Magnetic moments of Li4Ti5V3O16 (Cm)

The starting structure is Materials Project mp-774230.

Method
VASP relaxed the atoms and the lattice in PBE+U, with PBE PAW potentials (Li_sv, O, Ti_pv, V_pv), a 520 eV cutoff, Gaussian smearing of 0.05 eV, U = 3.25 eV on V d and 5×5×3 k-points along the computed cell's own vectors. r2SCAN was run once at that geometry, with no U, from the same starting spins. The spins are collinear and spin–orbit coupling is left out, so no moment has an orbital part. An atom's moment is the part within a sphere round it, so the atoms' moments needn't add up to the cell's. In a test, such moments on V to Ni lay typically 0.2 to 0.4 μB from measured ordered moments. In a test, a search of spin orders like the one below ended with antiparallel spins for three in four known antiferromagnets, and with parallel ones for seven in eight ferromagnets.

Computing times, on virtual CPUs of a shared server
Method | k-points | Work | Runs | Total CPU time
PBE+U (VASP) | 5×5×3 | 1 cell of 28 atoms, relaxed | 5 | 6.9 h
r2SCAN (VASP) | 5×5×3 | 1 cell of 28 atoms, fixed geometry | 1 | 2 h
A total includes any relaxation, mostly from another method's geometry, and further runs for band edges, spin states, other properties or references, whose cells and meshes can differ.

The PBE+U formation energy is against the pure elements, each relaxed by the same method but with no U on V. It includes the fitted corrections of Wang et al. (2021) that the Materials Project uses: −0.687 eV for each O and −1.700 eV for each V. In a test on known compounds, such values lay typically 0.05 eV per atom from measured enthalpies, and over 0.18 in one case of ten. It doesn't show whether the crystal is stable against other compounds.

Structure
The crystal is monoclinic, Cm (No. 8), with a = 10.335 Å, b = 5.942 Å, c = 9.619 Å, β = 90.0°. These and the sites are of the conventional cell, and the computed one has 28 atoms.

Element | Site | Position | Spin moment in PBE+U (μB) | Spin moment in r2SCAN (μB)
Li | 2a | 0.3393, 0, 0.1029 | 0.00 | 0.00
Li | 2a | 0.9990, 0, 0.0058 | 0.00 | 0.00
Li | 2a | 0.9935, 0, 0.5071 | 0.00 | 0.00
Li | 2a | 0.6670, 0, 0.6010 | 0.00 | 0.00
O | 4b | 0.4158, 0.2438, 0.4058 | 0.00 | 0.00
O | 2a | 0.4795, 0, 0.6635 | 0.00 | −0.01
O | 2a | 0.3442, 0, 0.8988 | −0.01 | 0.00
O | 2a | 0.9941, 0, 0.6947 | 0.00 | 0.00
O | 2a | 0.9981, 0, 0.1934 | 0.00 | 0.00
O | 4b | 0.2655, 0.2278, 0.6544 | 0.00 | 0.00
O | 2a | 0.8300, 0, 0.9009 | 0.00 | 0.00
O | 2a | 0.1665, 0, 0.4096 | −0.01 | −0.01
O | 4b | 0.2474, 0.2784, 0.1597 | 0.00 | 0.00
O | 2a | 0.6763, 0, 0.3967 | −0.01 | −0.01
O | 4b | 0.0799, 0.2572, 0.9082 | −0.01 | −0.01
O | 2a | 0.5246, 0, 0.1583 | −0.02 | −0.03
Ti | 4b | 0.4051, 0.2453, 0.7797 | 0.15 | 0.19
Ti | 2a | 0.3338, 0, 0.5007 | 0.07 | 0.11
Ti | 2a | 0.8256, 0, 0.2702 | 0.05 | 0.10
Ti | 2a | 0.6535, 0, 0.0025 | 0.10 | 0.13
V | 2a | 0.1722, 0, 0.7898 | 2.39 | 2.23
V | 4b | 0.0872, 0.2561, 0.2899 | 1.85 | 1.79

Results
Net spin moment of the 28-atom cell: PBE+U gives 7.00 μB, r2SCAN gives 7.00 μB
Formation energy: PBE+U gives −3.013 eV/atom
Volume: PBE+U gives 10.55 Å³ per atom

In PBE+U the state given has parallel spins, and a gap at the computed k-points. Its spins started with sizes of 0.6 μB on Ti and 3 μB on V. The crystal was first relaxed from a start with parallel spins, and two other patterns of signs were then tried at that geometry. The first state is the one given. The nearest other had antiparallel spins that don't cancel, with a net moment of 1.00 μB for this cell, and lay within 1 meV per atom of V of it, above or below. So small a difference leaves the true order open. The relaxation kept the symmetry of the atoms and their starting spins. Any distortions of under 0.02 Å were then averaged out.